Cubic WCu7 from first principles

This crystal was derived from WRh7 (Fm-3m) by replacing Rh by Cu.

Structure relaxed by r2SCAN in the program VASP. Also run on that structure: LDA (GPAW). Relaxed separately: the machine-learned potential PET-OMat-S.

Computing times, on virtual CPUs of a shared Intel Xeon server
Method | k-points | One run
r2SCAN (VASP) | 9×9×9 | not given
r2SCAN (GPAW) | 9×9×9 | 6 min on 8 CPUs
LDA (GPAW) | 9×9×9 | 2.8 min on 2 CPUs
r2SCAN+rVV10 (VASP) | 9×9×9 | not given
mBEEF (VASP) | 9×9×9 | not given
PET-OMat-S | n/a | under 1 s on 1 CPU
One run is the wall time to compute the 8-atom cell from scratch, at fixed geometry with those k-points, plus any analysis of its bands, orbitals and charges, which differs between methods.

The density of states is a broadened average over interpolated bands, and can be 20% or more from the value at the Fermi level itself. A review of the runs doubts the density of states from r2SCAN (VASP), r2SCAN+rVV10 (VASP) and mBEEF (VASP), as a missing or small moment may come from starting with too little spin, or none.

Property | Method and value
Formation energy (eV/atom) | r2SCAN gives 0.362, PET-OMat-S gives 0.325
Volume per atom (Å³) | r2SCAN gives 12.27, PET-OMat-S gives 12.63
Bulk modulus (GPa) | r2SCAN gives 176, PET-OMat-S gives 155
Density of states at E_F (states/eV per atom) | r2SCAN gives 0.96, LDA gives 1.04
Shear modulus (GPa) | r2SCAN gives 58, PET-OMat-S gives 41
Debye temperature from elasticity (K) | r2SCAN gives 339, PET-OMat-S gives 287

It has no band gap in r2SCAN, and the states at the Fermi level are mainly W d and Cu d. The tight-binding model GFN1-xTB disagrees on the volume per atom, giving 14.58 Å³. The hybrid HSE06 in the program VASP has no result, as it failed a test of convergence.

At 0 K, PET-OMat-S finds no imaginary vibration in a supercell of 64 atoms. In r2SCAN it is unstable against its elements.

The crystal is cubic (Fm-3m). Its primitive cell in extended XYZ format, in Å:
8
Lattice="0 3.6615 3.6615 3.6615 0 3.6615 3.6615 3.6615 0" pbc="T T T"
Cu 3.661 3.661 3.661
Cu 0 1.831 1.831
Cu 1.831 3.661 1.831
Cu 3.661 1.831 1.831
Cu 1.831 0 1.831
Cu 1.831 1.831 3.661
Cu 1.831 1.831 0
W 0 0 0